Crystal record: RbCdIrI2Br2Cl2 (P1)

This crystal was built from RbCdIrCl6 (P312) by replacing 66.7% of the Cl by Br in an ordered pattern, then replacing 50% of the Br by I in an ordered pattern.

How was it computed?
The geometry is from HSE06 (our DFT code, 420 eV cutoff). Values from r2SCAN (our DFT code) and r2SCAN+D3(BJ)-ATM+SOC (our DFT code) follow a separate relaxation.

Computing times, on virtual CPUs of a shared AMD EPYC server
Method | k-points | One run
HSE06 (our DFT code) | 3×3×2 | 2.5 min on 1 CPU
r2SCAN (our DFT code) | 5×5×4 | 3.9 min on 1 CPU
r2SCAN+D3(BJ)-ATM+SOC (our DFT code) | 5×5×4 | 4.2 min on 6 CPUs
One run is the wall time to compute the 9-atom cell from scratch, at fixed geometry with those k-points, plus any analysis of its bands, orbitals and charges, which differs between methods. Semilocal runs correct the energies, forces and stresses of HSE06 (our DFT code) for a coarse k-mesh, and a single run's time leaves them out.

The formation energy's elemental references include the Br2 molecule and the I2 molecule. The HSE06 k-mesh is coarse, which can put its gap about 0.05 eV off.

Where are the atoms?
The crystal is triclinic (P1). Its primitive cell in fractional coordinates:
a, b, c = 6.818, 6.928, 7.748 Å; α, β, γ = 92.49°, 95.4°, 118°
I 0.4259 0.053 0.7222
I 0.9292 0.5782 0.2772
Cl 0.9988 0.3588 0.6611
Cl 0.3535 0.3112 0.3402
Br 0.6975 0.6394 0.6838
Br 0.617 0.9943 0.3139
Rb 0.9729 0.0886 0.0003
Cd 0.3346 0.6538 0.5016
Ir 0.6705 0.3227 0.4996

What is known of its stability?
At 0 K, HSE06 finds no imaginary vibration at the zone centre.

What does the calculation predict?
Property | Method and value
Band gap (eV) | HSE06 gives 3.08, r2SCAN gives 2.07, r2SCAN+D3(BJ)-ATM+SOC gives 1.88
Formation energy (eV/atom) | HSE06 gives −1.016, r2SCAN gives −1.079, r2SCAN+D3(BJ)-ATM+SOC gives −1.125
Volume per atom (Å³) | HSE06 gives 35.57, r2SCAN gives 34.85, r2SCAN+D3(BJ)-ATM+SOC gives 33.90
Harmonic-mean electron mass (m_e) | r2SCAN gives 1.457, r2SCAN+D3(BJ)-ATM+SOC gives 1.435

Local-orbital BLYP in the program SIESTA disagrees on the harmonic-mean electron mass, giving 1.997 m_e.